Relaxed structures: MnPS3

One point defect at a time was put into a sheet of MnPS3: P vacancy; Mn vacancy; P-on-Mn antisite. The perfect cell has 30 atoms. Its lattice was held, and the atoms relaxed.

A neutral P vacancy in a sheet of MnPS3, 30-atom cell, spin-polarized, not the ground state, relaxed in PBE (GPAW):
29
Lattice="0.0039 10.5416 0 -9.1313 -5.2674 0 0 0 16.2352" pbc="T T F"
S -8.13 -3.535 6.388
S -2.001 0.001 6.388
S -8.127 3.541 6.388
S -2.043 3.542 6.72
S -5.038 5.273 6.72
S -2.042 7.001 6.72
P 0 0 6.816
S -5.106 -1.697 6.919
S -8.048 0.003 6.919
S -5.104 1.701 6.919
P -3.041 5.272 7.283
Mn -6.087 -3.45 8.156
Mn -9.077 -1.723 8.156
Mn -3.097 -1.725 8.156
P -6.086 0.002 8.156
Mn -9.075 1.73 8.156
Mn -3.096 1.727 8.156
Mn -6.085 3.455 8.156
P 0 0 9.028
S -7.068 -1.697 9.392
S -4.124 0.002 9.392
S -7.067 1.702 9.392
P -3.041 5.272 9.495
S -0.998 1.73 9.592
S -7.13 5.273 9.592
S -0.995 8.812 9.592
S -4.042 3.539 9.923
S -1.04 5.271 9.923
S -4.041 7.006 9.923

A neutral Mn vacancy in a sheet of MnPS3, 30-atom cell, spin-polarized, not the ground state, relaxed in PBE (GPAW):
29
Lattice="0.0039 10.5416 0 -9.1313 -5.2674 0 0 0 16.2352" pbc="T T F"
S -8.266 -3.541 6.476
S -5.024 -1.611 6.476
S -8.013 0.05 6.459
S -8.205 3.582 6.459
S -4.969 5.158 6.476
S -2.037 6.916 6.459
S -2.107 -0.064 6.611
S -5.088 1.859 6.611
S -1.932 3.479 6.611
P -6.029 0.048 7.019
P -0.068 0.026 7.019
P -3.03 5.2 7.019
Mn 0.003 7.028 8.025
Mn -9.032 -1.81 8.118
Mn -3.142 -1.812 8.118
Mn -6.085 3.629 8.118
Mn -3.042 1.758 8.21
P -6.143 0.048 9.216
P -2.973 5.298 9.216
P -0.007 10.47 9.216
S -7.083 1.86 9.625
S -0.934 5.206 9.625
S -1.107 8.749 9.625
S -7.15 -1.61 9.759
S -4.16 0.049 9.776
S -1.003 1.645 9.776
S -3.964 3.58 9.776
S -7.199 5.159 9.759
S -3.905 6.999 9.759

A neutral P-on-Mn antisite in a sheet of MnPS3, 30-atom cell, spin-polarized, not the ground state, relaxed in PBE (GPAW):
30
Lattice="0.0039 10.5416 0 -9.1313 -5.2674 0 0 0 16.2352" pbc="T T F"
S -8.083 -3.538 6.549
S -5.112 -1.771 6.549
S -8.098 -0.002 6.506
S -1.966 0.03 6.486
S -5.077 1.69 6.486
S -8.117 3.534 6.506
S -2.084 3.555 6.486
S -5.064 5.315 6.549
S -2.039 7.017 6.506
P -6.113 -0.002 7.012
P -9.11 5.253 7.012
P -3.031 5.297 7.012
P -6.088 -3.512 8.118
Mn -3.001 -1.731 8.118
Mn -3.042 1.758 8.11
Mn -6.085 3.467 8.118
Mn -0.041 3.539 8.118
Mn 0.003 7.028 8.125
P -6.059 -0.002 9.223
P -0.01 0.025 9.223
P -3.058 5.251 9.223
S -7.061 -1.77 9.686
S -4.074 -0.004 9.729
S -7.094 1.691 9.749
S -1.001 1.746 9.729
S -4.052 3.532 9.729
S -7.105 5.316 9.686
S -1.075 5.3 9.749
S -4.089 7.003 9.686
S -0.954 8.825 9.749
